Computed properties of ScNiZn (Imma)

This crystal was built from ScCoZn (Imma) by replacing Co by Ni.

r2SCAN: meta-GGA DFT (VASP), gave the structure
PBEsol: plane-wave DFT (VASP), relaxed for itself
MACE-MPA-0: machine-learned potential, relaxed for itself

Computing times, on virtual CPUs of a shared Intel Xeon server
Method | k-points | One run
r2SCAN (VASP) | 9×9×9 | not given
PBEsol (VASP) | 9×9×9 | not given
MGGAC (VASP) | 9×9×9 | not given
MACE-MPA-0 | n/a | under 1 s on 1 CPU
PBEsol+DMFT (w2dynamics) | 10×10×10 | 7.4 min on 8 CPUs
One run is the wall time to compute the 6-atom cell from scratch, at fixed geometry with those k-points, plus any analysis of its bands, orbitals and charges, which differs between methods. DMFT's k-points and times are for primitive cells, which can have fewer atoms, and one run covers its bands and all the iterations of its loop.

The properties listed below are for a state with no moment on Ni. The density of states is a broadened average over interpolated bands, and can be 20% or more from the value at the Fermi level itself.

The crystal is orthorhombic (Imma). Its primitive cell in extended XYZ format, in Å:
6
Lattice="-2.5487 -3.4958 -2.5107 2.5487 -3.4958 2.5107 -2.5487 3.4958 2.5107" pbc="T T T"
Sc -1.274 -4.412 0
Sc -1.274 0.917 2.511
Ni 0 0 0
Ni -2.549 0 0
Zn -1.274 -1.748 1.255
Zn -1.274 -1.748 -1.255

At 0 K, MACE-MPA-0 finds no imaginary vibration in a supercell of 48 atoms.

Property | r2SCAN | PBEsol | MACE-MPA-0
Formation energy (eV/atom) | −0.435 | −0.436 | −0.412
Volume per atom (Å³) | 14.91 | 14.61 | 15.08
Bulk modulus (GPa) | n/a | n/a | 101
Density of states within 0.4 eV of E_F (states/eV per atom) | 0.71 | 0.80 | n/a

It has no band gap in r2SCAN, and the states at the Fermi level are mainly Ni d and Sc d. Dynamical mean-field theory (PBEsol+DMFT in w2dynamics; U = 8.5 eV and J = 0.93 eV on Ni d) describes the paramagnet at 600 K. Such results depend on U and J. The paramagnet is a Fermi liquid. It has a mass enhancement of 1.1 and no large unscreened d moment.